Crystal record: TiNi2Ge (P63/mmc)

TiNi2Ge was modelled from ZrNi2Ge (P63/mmc) by replacing Zr by Ti.

How was it computed?
Structure relaxed by r2SCAN in our DFT code. Relaxed separately: PBEsol (our DFT code).

Computing times, on virtual CPUs of a shared AMD EPYC server
Method | k-points | One run
r2SCAN (our DFT code) | 11×11×5 | 39 s on 1 CPU
PBEsol (our DFT code) | 11×11×5 | 24 s on 1 CPU
LAK (VASP) | 11×11×5 | not given
HSE06 (our DFT code) | 9×9×4 | 40 s on 6 CPUs
One run is the wall time to compute the 8-atom cell from scratch, at fixed geometry with those k-points, plus any analysis of its bands, orbitals and charges, which differs between methods.

The properties listed below are for a state with no moment on Ni. The resistivity is only the part that phonons cause in a perfect, ordered crystal, by the Boltzmann equation with harmonic phonons and no thermal expansion. In tests, half of 74 compounds measured 1.1 to 2 times r2SCAN's value, or 1.2 to 2.1 times PBEsol's, in part from their defects. A quarter measured more, carbides often several times as much, and a few about a third less than was computed. The mean over directions is the inverse of the mean conductivity, and is near a polycrystal's value.

Where are the atoms?
data_TiNi2Ge
_symmetry_space_group_name_H-M 'P63/mmc'
_symmetry_Int_Tables_number 194
_cell_length_a 3.947
_cell_length_b 3.947
_cell_length_c 7.656
_cell_angle_alpha 90
_cell_angle_beta 90
_cell_angle_gamma 120
loop_
_atom_site_label
_atom_site_fract_x
_atom_site_fract_y
_atom_site_fract_z
Ni1 0.6667 0.3333 0.0869
Ge1 0 0 0
Ti1 0.3333 0.6667 0.25

What is known of its stability?
At 0 K, r2SCAN finds no imaginary vibration in a supercell of 256 atoms.

What does the calculation predict?
Property | r2SCAN | PBEsol
Formation energy (eV/atom) | −0.552 | −0.601
Volume per atom (Å³) | 12.91 | 12.76
Resistivity from phonons at 300 K (mean over directions), in μΩ cm | 40.0 | 36.8
Bulk modulus (GPa) | n/a | 188

It has no band gap in r2SCAN, and the states at the Fermi level are mainly Ni d and Ti d. It has none in HSE06 either.